Crystal record: Ta2Nb3CN4 (Amm2)

The starting structure is that of NbN (P-6m2), with 1/5 of the N replaced by C and 2/5 of the Nb replaced by Ta in one ordered arrangement.

How was it computed?
We optimised the atoms and lattice with plane-wave PBEsol, keeping the symmetry. For comparison we relaxed it with the machine-learned potential PET-OMat-S.

Computing times, on virtual CPUs of a shared Intel Xeon (Granite Rapids) server
Method | k-points | One run
PBEsol | 11×10×10 | 2.5 min on 2 CPUs
r2SCAN | 11×10×10 | 3.1 min on 2 CPUs
PET-OMat-S | n/a | under 1 s on 1 CPU
One run is the wall time to compute the 10-atom cell from scratch, at fixed geometry with those k-points, plus any analysis of its bands, orbitals and charges, which differs between methods.

The density of states is a broadened average over interpolated bands, and can be 20% or more from the value at the Fermi level itself. The formation energy's elemental references include diamond-cubic C.

Where are the atoms?
The crystal is orthorhombic (Amm2). Its primitive cell in POSCAR format:
Ta2Nb3CN4
1.0
-2.8575 0 0
0 2.9496 0
0 -1.4748 -12.7626
C N Nb Ta
1 4 3 2
Direct
0 0.132 0.2641
0 0.9339 0.8678
0 0.334 0.668
0 0.735 0.47
0 0.5317 0.0635
0.5 0.8668 0.7335
0.5 0.2675 0.535
0.5 0.6666 0.3331
0.5 0.4663 0.9325
0.5 0.0663 0.1325

What does the calculation predict?
Method | Formation energy (eV/atom) | Volume per atom (Å³) | Bulk modulus (GPa) | Density of states at E_F (states/eV per atom)
PBEsol | −1.125 | 10.76 | n/a | 0.33
PET-OMat-S | −1.002 | 11.16 | 314 | n/a

It has no band gap in PBEsol, and the states at the Fermi level are mainly Nb d and Ta d.

What is known of its stability?
At 0 K, PET-OMat-S finds no imaginary vibration in a supercell of 40 atoms.